Relaxed structures: Sr2Cu3Ga4Ge

The amount of Si in Sr2Cu3Ga4Ge was varied, by putting it in place of one Ga atom (site 1 of 3) in cells of 40, 20 and 10 atoms. In each cell the atoms and the lattice relaxed.

Sr2Cu3Ga4Ge (P-4m2), relaxed in WC (GPAW):
{"group": "P-4m2", "cell": {"a": 4.219, "c": 10.647}, "sites": [["Cu", "1a", 0, 0, 0], ["Cu", "2g", 0, 0.5, 0.6274], ["Ga", "1c", 0.5, 0.5, 0.5], ["Ga", "1d", 0, 0, 0.5], ["Ga", "2g", 0, 0.5, 0.8589], ["Ge", "1b", 0.5, 0.5, 0], ["Sr", "2g", 0, 0.5, 0.2538]]}

Sr2Cu3Ga4Ge (P-4m2), relaxed in SCAN+rVV10 (VASP):
{"group": "P-4m2", "cell": {"a": 4.204, "c": 10.559}, "sites": [["Cu", "1a", 0, 0, 0], ["Cu", "2g", 0, 0.5, 0.6263], ["Ga", "1c", 0.5, 0.5, 0.5], ["Ga", "1d", 0, 0, 0.5], ["Ga", "2g", 0, 0.5, 0.8591], ["Ge", "1b", 0.5, 0.5, 0], ["Sr", "2g", 0, 0.5, 0.2546]]}

Si substituting for Ga (site 1 of 3) in Sr2Cu3Ga4Ge (P-4m2), 6.25% Si, relaxed in r2SCAN (our DFT code):
{"group": "I-4m2", "cell": {"a": 8.453, "c": 21.286}, "sites": [["Cu", "8g", 0.2497, 0.2497, 0], ["Cu", "8i", 0, 0.2499, 0.6863], ["Cu", "8i", 0, 0.2573, 0.1888], ["Ga", "2d", 0, 0.5, 0.75], ["Ga", "4e", 0, 0, 0.2496], ["Ga", "8h", 0.2478, 0.2522, 0.75], ["Ga", "8i", 0, 0.2495, 0.5698], ["Ga", "8i", 0, 0.2499, 0.0705], ["Ge", "2a", 0, 0, 0], ["Ge", "2b", 0, 0, 0.5], ["Ge", "4f", 0, 0.5, 0.0001], ["Si", "2c", 0, 0.5, 0.25], ["Sr", "8i", 0, 0.2493, 0.873], ["Sr", "8i", 0, 0.2514, 0.3722]]}

Si substituting for Ga (site 1 of 3) in Sr2Cu3Ga4Ge (P-4m2), 6.25% Si, relaxed in PBEsol (our DFT code):
{"group": "I-4m2", "cell": {"a": 8.383, "c": 21.122}, "sites": [["Cu", "8g", 0.2496, 0.2496, 0], ["Cu", "8i", 0, 0.2499, 0.6861], ["Cu", "8i", 0, 0.2574, 0.1884], ["Ga", "2d", 0, 0.5, 0.75], ["Ga", "4e", 0, 0, 0.2495], ["Ga", "8h", 0.2481, 0.2519, 0.75], ["Ga", "8i", 0, 0.2496, 0.5704], ["Ga", "8i", 0, 0.2498, 0.0711], ["Ge", "2a", 0, 0, 0], ["Ge", "2b", 0, 0, 0.5], ["Ge", "4f", 0, 0.5, 0.0002], ["Si", "2c", 0, 0.5, 0.25], ["Sr", "8i", 0, 0.2493, 0.873], ["Sr", "8i", 0, 0.2512, 0.3722]]}

Si substituting for Ga (site 1 of 3) in Sr2Cu3Ga4Ge (P-4m2), 6.25% Si, relaxed in HISS (our DFT code):
{"group": "I-4m2", "cell": {"a": 8.411, "c": 21.744}, "sites": [["Cu", "8g", 0.2497, 0.2497, 0], ["Cu", "8i", 0, 0.25, 0.6844], ["Cu", "8i", 0, 0.2579, 0.1869], ["Ga", "2d", 0, 0.5, 0.75], ["Ga", "4e", 0, 0, 0.2495], ["Ga", "8h", 0.2483, 0.2517, 0.75], ["Ga", "8i", 0, 0.2493, 0.5691], ["Ga", "8i", 0, 0.2499, 0.0697], ["Ge", "2a", 0, 0, 0], ["Ge", "2b", 0, 0, 0.5], ["Ge", "4f", 0, 0.5, 0.5], ["Si", "2c", 0, 0.5, 0.25], ["Sr", "8i", 0, 0.249, 0.8732], ["Sr", "8i", 0, 0.2518, 0.3722]]}

Si substituting for Ga (site 1 of 3) in Sr2Cu3Ga4Ge (P-4m2), 6.25% Si, relaxed in HSE06 (our DFT code):
{"group": "I-4m2", "cell": {"a": 8.472, "c": 21.687}, "sites": [["Cu", "8g", 0.2498, 0.2498, 0], ["Cu", "8i", 0, 0.2499, 0.685], ["Cu", "8i", 0, 0.2579, 0.1875], ["Ga", "2d", 0, 0.5, 0.75], ["Ga", "4e", 0, 0, 0.2495], ["Ga", "8h", 0.2481, 0.2519, 0.75], ["Ga", "8i", 0, 0.2492, 0.5695], ["Ga", "8i", 0, 0.2499, 0.07], ["Ge", "2a", 0, 0, 0], ["Ge", "2b", 0, 0, 0.5], ["Ge", "4f", 0, 0.5, 0], ["Si", "2c", 0, 0.5, 0.25], ["Sr", "8i", 0, 0.2491, 0.8733], ["Sr", "8i", 0, 0.2518, 0.3722]]}

Si substituting for Ga (site 1 of 3) in Sr2Cu3Ga4Ge (P-4m2), 12.5% Si, relaxed in r2SCAN (our DFT code):
{"group": "I-42m", "cell": {"a": 5.976, "c": 21.175}, "sites": [["Cu", "4d", 0, 0.5, 0.25], ["Cu", "8i", 0.2428, 0.2428, 0.9385], ["Ga", "2b", 0, 0, 0.5], ["Ga", "4c", 0, 0.5, 0], ["Ga", "8i", 0.2485, 0.2485, 0.3203], ["Ge", "4e", 0, 0, 0.2499], ["Si", "2a", 0, 0, 0], ["Sr", "8i", 0.2485, 0.2485, 0.1222]]}

Si substituting for Ga (site 1 of 3) in Sr2Cu3Ga4Ge (P-4m2), 12.5% Si, relaxed in PBEsol (our DFT code):
{"group": "I-42m", "cell": {"a": 5.93, "c": 21.001}, "sites": [["Cu", "4d", 0, 0.5, 0.25], ["Cu", "8i", 0.2427, 0.2427, 0.9382], ["Ga", "2b", 0, 0, 0.5], ["Ga", "4c", 0, 0.5, 0], ["Ga", "8i", 0.2485, 0.2485, 0.3209], ["Ge", "4e", 0, 0, 0.2497], ["Si", "2a", 0, 0, 0], ["Sr", "8i", 0.2486, 0.2486, 0.1223]]}

Si substituting for Ga (site 1 of 3) in Sr2Cu3Ga4Ge (P-4m2), 12.5% Si, relaxed in HISS (our DFT code):
{"group": "I-42m", "cell": {"a": 5.956, "c": 21.554}, "sites": [["Cu", "4d", 0, 0.5, 0.25], ["Cu", "8i", 0.2422, 0.2422, 0.9369], ["Ga", "2b", 0, 0, 0.5], ["Ga", "4c", 0, 0.5, 0], ["Ga", "8i", 0.2476, 0.2476, 0.3197], ["Ge", "4e", 0, 0, 0.2499], ["Si", "2a", 0, 0, 0], ["Sr", "8i", 0.2475, 0.2475, 0.122]]}

Si substituting for Ga (site 1 of 3) in Sr2Cu3Ga4Ge (P-4m2), 12.5% Si, relaxed in HSE06 (our DFT code):
{"group": "I-42m", "cell": {"a": 5.992, "c": 21.537}, "sites": [["Cu", "4d", 0, 0.5, 0.25], ["Cu", "8i", 0.2421, 0.2421, 0.9374], ["Ga", "2b", 0, 0, 0.5], ["Ga", "4c", 0, 0.5, 0], ["Ga", "8i", 0.2477, 0.2477, 0.32], ["Ge", "4e", 0, 0, 0.2499], ["Si", "2a", 0, 0, 0], ["Sr", "8i", 0.2475, 0.2475, 0.1221]]}

Si substituting for Ga (site 1 of 3) in Sr2Cu3Ga4Ge (P-4m2), 25% Si, relaxed in r2SCAN (our DFT code):
10
Lattice="4.1854 0 0 0 4.1854 0 0 0 10.6702" pbc="T T T"
Cu 0 0 0
Ge 2.093 2.093 0
Ga 2.093 0 1.511
Sr 0 2.093 2.738
Cu 2.093 0 4.031
Ga 0 0 5.335
Si 2.093 2.093 5.335
Cu 0 2.093 6.64
Sr 2.093 0 7.932
Ga 0 2.093 9.159

Si substituting for Ga (site 1 of 3) in Sr2Cu3Ga4Ge (P-4m2), 25% Si, relaxed in PBEsol (our DFT code):
10
Lattice="4.1527 0 0 0 4.1527 0 0 0 10.5802" pbc="T T T"
Cu 0 0 0
Ge 2.076 2.076 0
Ga 2.076 0 1.512
Sr 0 2.076 2.716
Cu 2.076 0 3.99
Ga 0 0 5.29
Si 2.076 2.076 5.29
Cu 0 2.076 6.59
Sr 2.076 0 7.865
Ga 0 2.076 9.068

Si substituting for Ga (site 1 of 3) in Sr2Cu3Ga4Ge (P-4m2), 25% Si, relaxed in WC (GPAW):
10
Lattice="4.1828 0 0 0 4.1828 0 0 0 10.5986" pbc="T T T"
Cu 0 0 0
Ge 2.091 2.091 0
Ga 2.091 0 1.519
Sr 0 2.091 2.72
Cu 2.091 0 4.001
Ga 0 0 5.299
Si 2.091 2.091 5.299
Cu 0 2.091 6.598
Sr 2.091 0 7.879
Ga 0 2.091 9.08

Si substituting for Ga (site 1 of 3) in Sr2Cu3Ga4Ge (P-4m2), 25% Si, relaxed in SCAN+rVV10 (VASP):
10
Lattice="4.1639 0 0 0 4.1639 0 0 0 10.5361" pbc="T T T"
Cu 0 0 0
Ge 2.082 2.082 0
Ga 2.082 0 1.5
Sr 0 2.082 2.699
Cu 2.082 0 3.983
Ga 0 0 5.268
Si 2.082 2.082 5.268
Cu 0 2.082 6.553
Sr 2.082 0 7.837
Ga 0 2.082 9.036

Si substituting for Ga (site 1 of 3) in Sr2Cu3Ga4Ge (P-4m2), 25% Si, relaxed in HISS (our DFT code):
10
Lattice="4.1618 0 0 0 4.1618 0 0 0 10.8723" pbc="T T T"
Cu 0 0 0
Ge 2.081 2.081 0
Ga 2.081 0 1.528
Sr 0 2.081 2.794
Cu 2.081 0 4.066
Ga 0 0 5.436
Si 2.081 2.081 5.436
Cu 0 2.081 6.807
Sr 2.081 0 8.079
Ga 0 2.081 9.344

Si substituting for Ga (site 1 of 3) in Sr2Cu3Ga4Ge (P-4m2), 25% Si, relaxed in HSE06 (our DFT code):
10
Lattice="4.1942 0 0 0 4.1942 0 0 0 10.8447" pbc="T T T"
Cu 0 0 0
Ge 2.097 2.097 0
Ga 2.097 0 1.534
Sr 0 2.097 2.789
Cu 2.097 0 4.07
Ga 0 0 5.422
Si 2.097 2.097 5.422
Cu 0 2.097 6.775
Sr 2.097 0 8.056
Ga 0 2.097 9.311
